Relaxed structures: Sc2HfB6

One point defect at a time was put into Sc2HfB6: Hf-on-Sc antisite; B interstitial; C interstitial. The perfect cell has 27 atoms. Its lattice was held, and the atoms relaxed.

A neutral Hf-on-Sc antisite in Sc2HfB6 (P6/mmm), 27-atom cell, relaxed in r2SCAN:
{"group": "R32", "cell": {"a": 9.42, "c": 10.514}, "sites": [["B", "18f", 0.1108, 0.8886, 0.5002], ["B", "18f", 0.1108, 0.5556, 0.8331], ["B", "18f", 0.111, 0.8888, 0.8334], ["Hf", "3a", 0, 0, 0], ["Hf", "9d", 0, 0.6669, 0], ["Sc", "6c", 0, 0, 0.333], ["Sc", "9d", 0, 0.3334, 0]]}

A neutral Hf-on-Sc antisite in Sc2HfB6 (P6/mmm), 27-atom cell, relaxed in PBEsol:
{"group": "R32", "cell": {"a": 9.379, "c": 10.395}, "sites": [["B", "18f", 0.1108, 0.5555, 0.3332], ["B", "18f", 0.1109, 0.8888, 0.0002], ["B", "18f", 0.1111, 0.8889, 0.3335], ["Hf", "3b", 0, 0, 0.5], ["Hf", "9e", 0, 0.6667, 0.5], ["Sc", "6c", 0, 0, 0.167], ["Sc", "9e", 0, 0.3335, 0.5]]}

A neutral B interstitial in Sc2HfB6 (P6/mmm), 27-atom cell, relaxed in r2SCAN:
28
Lattice="2.7193 4.7099 -3.5047 2.7193 -4.7099 -3.5047 -5.4385 0 -3.5047" pbc="T T T"
B -0.961 -1.503 -8.794
B 1.826 -0.02 -8.839
B -0.961 1.463 -8.794
B -1.831 -0.02 -8.056
Hf 0.082 -0.02 -6.972
B 3.591 -0.02 -6.077
B -1.819 -3.198 -5.302
B 1.806 -3.172 -5.327
B -0.916 -1.574 -5.298
B 0.934 -1.6 -5.301
B -3.618 -0.02 -5.298
B -1.812 -0.02 -5.259
B 1.902 -0.02 -5.287
B -0.916 1.535 -5.298
B 0.934 1.561 -5.301
B 1.806 3.133 -5.327
B -1.819 3.159 -5.302
Sc -0.047 -3.075 -3.632
Sc -0.047 3.036 -3.632
Sc 2.673 -1.673 -3.467
Sc -2.724 -1.605 -3.549
Hf 0.013 -0.02 -3.548
Sc -2.724 1.565 -3.549
Sc 2.673 1.633 -3.467
B -1.813 -0.02 -1.863
B 0.883 -1.605 -1.799
B 0.883 1.566 -1.799
Hf 0.082 -0.02 -0.119

A neutral B interstitial in Sc2HfB6 (P6/mmm), 27-atom cell, relaxed in PBEsol:
28
Lattice="2.7075 4.6895 -3.4649 2.7075 -4.6895 -3.4649 -5.4149 0 -3.4649" pbc="T T T"
B -0.958 -1.495 -8.693
B 1.819 -0.02 -8.736
B -0.958 1.456 -8.693
B -1.829 -0.02 -7.951
Hf 0.09 -0.02 -6.897
B 3.57 -0.02 -6.019
B 1.798 -3.158 -5.265
B 1.798 3.118 -5.265
B -1.809 -3.181 -5.242
B -0.91 -1.572 -5.24
B 0.928 -1.595 -5.241
B -3.603 -0.02 -5.241
B -1.805 -0.02 -5.212
B 1.894 -0.02 -5.225
B -0.91 1.533 -5.24
B 0.928 1.556 -5.241
B -1.809 3.142 -5.242
Sc -0.048 -3.058 -3.588
Sc -0.048 3.019 -3.588
Sc -2.712 -1.597 -3.511
Hf 0.014 -0.02 -3.51
Sc -2.712 1.557 -3.511
Sc 2.659 -1.672 -3.43
Sc 2.659 1.632 -3.43
B 0.881 -1.599 -1.779
B -1.805 -0.02 -1.828
B 0.881 1.559 -1.779
Hf 0.086 -0.02 -0.113

A neutral C interstitial in Sc2HfB6 (P6/mmm), 27-atom cell, relaxed in r2SCAN:
28
Lattice="2.7193 4.7099 -3.5047 2.7193 -4.7099 -3.5047 -5.4385 0 -3.5047" pbc="T T T"
Hf -0.012 0.003 -10.492
B -0.919 -1.72 -8.807
B 1.805 0.022 -8.768
B -0.673 1.97 -8.706
Hf -0.009 0.009 -7.068
Sc 2.733 1.563 -6.983
B 1.802 -3.16 -5.259
B 0.865 -1.602 -5.28
B -0.869 -1.541 -5.271
B 3.396 -0.402 -5.349
B 1.691 -0.091 -5.31
B -1.8 0.019 -5.292
B -3.619 0.052 -5.27
C 4.078 0.785 -5.275
B 0.911 1.546 -5.287
B -0.9 1.573 -5.299
B -1.835 3.136 -5.288
B 1.836 3.148 -5.264
B -1.689 -3.054 -5.248
Sc 2.732 1.562 -3.567
Sc -0.051 3.057 -3.578
Sc 2.716 -1.568 -3.523
Sc -2.673 -1.484 -3.468
Hf 0.003 -0.002 -3.523
Sc -2.718 1.569 -3.523
B 0.9 1.523 -1.774
B 0.924 -1.419 -1.736
B -1.812 -0.007 -1.747

A neutral C interstitial in Sc2HfB6 (P6/mmm), 27-atom cell, relaxed in PBEsol:
28
Lattice="2.7075 4.6895 -3.4649 2.7075 -4.6895 -3.4649 -5.4149 0 -3.4649" pbc="T T T"
Hf -0.015 0.007 -10.369
B -0.907 -1.712 -8.709
B 1.799 0.019 -8.666
B -0.663 1.968 -8.6
Hf -0.014 0.01 -6.991
Sc 2.724 1.555 -6.904
B 3.379 -0.41 -5.295
B 1.683 -0.083 -5.252
B 1.795 -3.144 -5.2
B -1.679 -3.048 -5.186
B 0.864 -1.597 -5.221
B -0.868 -1.532 -5.212
B -1.794 0.018 -5.23
B -3.6 0.051 -5.21
C 4.054 0.786 -5.215
B 0.908 1.542 -5.229
B -0.896 1.567 -5.239
B -1.824 3.122 -5.229
B 1.826 3.132 -5.202
Sc 2.705 -1.561 -3.483
Hf 0.003 -0.002 -3.483
Sc -2.706 1.562 -3.483
Sc 2.722 1.553 -3.526
Sc -0.052 3.042 -3.539
Sc -2.66 -1.476 -3.426
B 0.893 1.518 -1.753
B 0.914 -1.416 -1.713
B -1.805 -0.007 -1.727
